Crystal record: Sn3TaC (Pm-3m)

Sn3TaC was derived from Ti3TaN (Pm-3m) by replacing N by C, then replacing Ti by Sn.

Our DFT code relaxed the cell in r2SCAN, with our DFT code's soft PAW datasets, plane waves to 500 eV, Gaussian smearing of 0.1 eV. A copy was also relaxed with the hybrid HSE06 (our DFT code), PBEsol (VASP) and LDA+SOC (our DFT code).

Computing times, on virtual CPUs of a shared Intel Xeon server
Method | k-points | One run
r2SCAN (our DFT code) | 9×9×9 | 49 s on 1 CPU
r2SCAN (VASP) | 9×9×9 | not given
PBEsol (VASP) | 9×9×9 | not given
LDA+SOC (our DFT code) | 9×9×9 | 46 s on 1 CPU
r2SCAN+D3(BJ)+SOC (our DFT code) | 9×9×9 | 81 s on 1 CPU
TM (VASP) | 9×9×9 | not given
HSE06 (our DFT code) | 7×7×7 | 44 s on 4 CPUs
HISS (our DFT code) | 7×7×7 | 47 s on 4 CPUs
One run is the wall time to compute the 5-atom cell from scratch, at fixed geometry with those k-points, plus any analysis of its bands, orbitals and charges, which differs between methods.

A machine-learned potential finds that this structure, once disturbed, distorts and gains at least 647 meV per atom. The formation energy's elemental references include diamond-cubic C. HSE06 tends to make a metal's bands too wide and its moments too large, so a GGA is often nearer to measurement. The density of states is a broadened average over interpolated bands, and can be 20% or more from the value at the Fermi level itself.

data_Sn3TaC
_symmetry_space_group_name_H-M 'Pm-3m'
_symmetry_Int_Tables_number 221
_cell_length_a 4.616
_cell_length_b 4.616
_cell_length_c 4.616
_cell_angle_alpha 90
_cell_angle_beta 90
_cell_angle_gamma 90
loop_
_atom_site_label
_atom_site_fract_x
_atom_site_fract_y
_atom_site_fract_z
C1 0.5 0.5 0.5
Sn1 0 0.5 0.5
Ta1 0 0 0

At 0 K, r2SCAN finds it unstable, with imaginary vibration at the zone centre (down to 52i cm⁻¹). In r2SCAN it is unstable against its elements.

Property | r2SCAN | HSE06 | PBEsol | LDA+SOC
Formation energy (eV/atom) | 1.312 | 1.343 | 1.159 | 1.204
Volume per atom (Å³) | 19.67 | 19.60 | 19.39 | 18.95
Bulk modulus (GPa) | n/a | 103 | n/a | n/a
Density of states at E_F (states/eV per atom) | 0.73 | 0.53 | 0.86 | 0.82
Highest phonon at Γ (cm⁻¹) | 393 | n/a | 396 | 402

It has no band gap in r2SCAN. It has none in HSE06 or HISS either.